Computed properties of K2SnPbF6 (Pm)

This crystal was modelled from KSnF3 (P21/m) by replacing 50% of the Sn by Pb in an ordered pattern.

Our DFT code relaxed the cell in r2SCAN, with our DFT code's soft PAW datasets, plane waves to 500 eV, Gaussian smearing of 0.02 eV. That geometry also served for the hybrid HSE06 (VASP).

Computing times, on virtual CPUs of a shared AMD EPYC server
Method | k-points | One run
r2SCAN (our DFT code) | 6×4×3 | 66 s on 1 CPU
r2SCAN+D3(BJ) (GPAW) | 6×4×3 | not given
DD-r2SCANH (VASP) | 3×2×2 | not given
HSE06 (VASP) | 3×2×2 | not given
HSE06+BSE (VASP) | 5×4×3 | not given
One run is the wall time to compute the 10-atom cell from scratch, at fixed geometry with those k-points, plus any analysis of its bands, orbitals and charges, which differs between methods. One run of DD-r2SCANH (VASP) leaves out the run for its permittivity. The time of a method with +BSE in its name includes its semilocal bands and screening, but not the run whose gap it borrows.

A machine-learned potential finds that this structure, once disturbed, distorts and gains at least 8 meV per atom. The relaxed crystal lies within 0.1 Å of the higher symmetry Pmm2. In a test of crystals so near a higher symmetry, about one in twenty had stopped over 1 meV per atom short of its minimum. Spin-orbit coupling is left out of the properties listed below, though the crystal holds Pb.

The crystal is monoclinic (Pm). Its primitive cell in JSON:
{"lattice_angstrom": [[4.394, 0.0, 0.3585], [0.0, 5.883, 0.0], [-0.6676, 0.0, 7.7675]], "species": ["F", "F", "F", "F", "F", "F", "K", "K", "Pb", "Sn"], "fractional": [[0.7527, 0.25, 0.7888], [0.2471, 0.75, 0.1965], [0.2517, 0.997, 0.674], [0.7481, 0.9935, 0.3191], [0.7481, 0.5065, 0.3191], [0.2517, 0.503, 0.674], [0.2487, 0.25, 0.3942], [0.7513, 0.75, 0.6245], [0.2534, 0.25, 0.8737], [0.747, 0.75, 0.1362]]}

At 0 K, r2SCAN finds no imaginary vibration at the zone centre, though PBEsol in our DFT code finds almost no stiffness against one strain.

Method | Band gap (eV) | Formation energy (eV/atom) | Volume per atom (Å³) | Mean static permittivity
r2SCAN | 3.92 | −2.683 | 20.22 | 11.5
HSE06 | 4.52 | n/a | n/a | n/a

In r2SCAN the gap is direct; the valence edge is mainly Sn s and F p. The hybrid DD-r2SCANH in the program VASP disagrees on the band gap, giving 6.48 eV. Local-orbital LDA in the program CP2K disagrees on the volume per atom, giving 18.31 Å³. Excitons were added by the Bethe-Salpeter equation (HSE06+BSE, in VASP), on PBEsol bands moved rigidly to the gap of HSE06. In tests, such excitons' binding energies lay up to 35% above those of published calculations. The ions are held still. In a polar crystal their screening weakens the real binding, at times severalfold if it is well under 1 eV. The equation's k-mesh and limited bands can put its refractive index 5% off, or 10% near the absorption edge. HSE06's gap is often 1 to 3 eV too narrow in a wide-gap crystal, and about 1 eV in a thin film, which puts the excitons too low by as much, and an index up to 15% too high. In HSE06+BSE, the lowest direct exciton's binding energy is 1.07 eV, the lowest bright exciton's energy is 3.45 eV and the mean refractive index at 589 nm is 1.89. The binding energy counts from the smallest direct gap, and that exciton is bright.